Orthorhombic Zr3Pt2NiGe3 from first principles

Zr3Pt2NiGe3 was built from Ti3Pt2NiGe3 (Imm2; itself made from TiPtGe by substitution) by replacing Ti by Zr.

Method
HSE06: hybrid DFT (our DFT code), gave the structure
r2SCAN: meta-GGA DFT (our DFT code), relaxed for itself
MACE-MPA-0: machine-learned potential, relaxed for itself

Computing times, on virtual CPUs of a shared AMD EPYC server
Method | k-points | One run
HSE06 (our DFT code) | 7×7×7 | 68 s on 8 CPUs
r2SCAN (our DFT code) | 7×7×7 | 1.9 min on 1 CPU
r2SCAN+rVV10 (our DFT code) | 7×7×7 | 91 s on 1 CPU
TM (VASP) | 7×7×7 | not given
MACE-MPA-0 | n/a | under 1 s on 1 CPU
PBEsol+DMFT (w2dynamics) | 8×8×8 | not given
One run is the wall time to compute the 9-atom cell from scratch, at fixed geometry with those k-points, plus any analysis of its bands, orbitals and charges, which differs between methods. DMFT's k-points and times are for primitive cells, which can have fewer atoms, and one run covers its bands and all the iterations of its loop.

The properties listed below are for a state with no moment on Ni. Spin-orbit coupling is left out of the properties listed below, though the crystal holds Pt.

Structure
The crystal is orthorhombic (Imm2). Its primitive cell in extended XYZ format, in Å:
9
Lattice="-4.2782 0 0 0 0 -6.0706 2.1391 -6.4119 -3.0353" pbc="T T T"
Zr 0 -2.075 -6.018
Zr -2.139 0 -3.137
Zr -2.139 -4.337 -2.983
Ni 0 0 -4.547
Ge 0 -2.094 -3.057
Ge -2.139 0 -6.032
Ge -2.139 -4.318 -6.092
Pt -2.139 -2.124 -1.52
Pt 0 -4.288 -4.555

Stability
At 0 K, PBEsol in our DFT code finds no imaginary vibration at the zone centre.

Properties
Band gap (eV): HSE06 gives 1.11, r2SCAN gives 0.92
Formation energy (eV/atom): HSE06 gives −1.089, r2SCAN gives −1.021, MACE-MPA-0 gives −0.899
Volume per atom (Å³): HSE06 gives 18.50, r2SCAN gives 18.66, MACE-MPA-0 gives 18.96
Bulk modulus (GPa): MACE-MPA-0 gives 164
Harmonic-mean electron mass (m_e): r2SCAN gives 0.950
Harmonic-mean hole mass (m_e): r2SCAN gives 0.45

In HSE06 the gap is indirect. Dynamical mean-field theory (PBEsol+DMFT in w2dynamics; U = 8.5 eV and J = 0.93 eV on Ni d) describes the paramagnet at 600 K. Such results depend on U and J, and a gap is typically 0.6 eV off. The paramagnet is an insulator, whose states are 8% Ni d just below the gap and 12% just above. It has a gap of about 0.8 eV and no large unscreened d moment.